Trigonal NaLaTl2I6 from first principles

This crystal was built from NaLaIn2I6 (R3) by replacing In by Tl.

PBEsol: plane-wave DFT (GPAW), gave the structure
HSE06: hybrid DFT (VASP), relaxed for itself
PET-OMat-S: machine-learned potential, relaxed for itself

Computing times, on virtual CPUs of a shared AMD EPYC server
Method | k-points | One run
PBEsol (GPAW) | 4×4×4 | 4 min on 2 CPUs
r2SCAN (GPAW) | 4×4×4 | 7.2 min on 8 CPUs
HSE06 (VASP) | 2×2×2 | not given
PET-OMat-S | n/a | under 1 s on 1 CPU
One run is the wall time to compute the 10-atom cell from scratch, at fixed geometry with those k-points, plus any analysis of its bands, orbitals and charges, which differs between methods. Semilocal runs correct the energies, forces and stresses of HSE06 (VASP) for a coarse k-mesh, and a single run's time leaves them out.

Spin-orbit coupling is left out of the properties listed below, though the crystal holds I and Tl. The formation energy's elemental references include the I2 molecule. The HSE06 k-mesh is coarse, which can put its gap about 0.05 eV off.

Property | PBEsol | HSE06 | PET-OMat-S
Band gap (eV) | 2.87 | 4.07 | n/a
Formation energy (eV/atom) | −1.264 | −1.341 | −1.265
Volume per atom (Å³) | 43.55 | 46.64 | 47.25
Bulk modulus (GPa) | 14 | n/a | 11

In PBEsol the gap is nearly direct; the valence edge is mainly I p and Tl s; the conduction edge is mainly La f. The hybrid RS-DDH in the program VASP has no result, as it needs a permittivity, and no sound one was reached.

At 0 K, PBEsol finds no imaginary vibration at the zone centre.

The crystal is trigonal (R3). Its primitive cell in POSCAR format:
NaLaTl2I6
1.0
-7.1244 4.2005 2.4252
-7.1244 0 -4.8503
-7.1244 -4.2005 2.4252
Na Tl I La
1 2 6 1
Direct
0.999 0.999 0.999
0.7079 0.7079 0.7079
0.2015 0.2015 0.2015
0.7679 0.1455 0.3664
0.1455 0.3664 0.7679
0.3664 0.7679 0.1455
0.6289 0.2855 0.8728
0.2855 0.8728 0.6289
0.8728 0.6289 0.2855
0.5044 0.5044 0.5044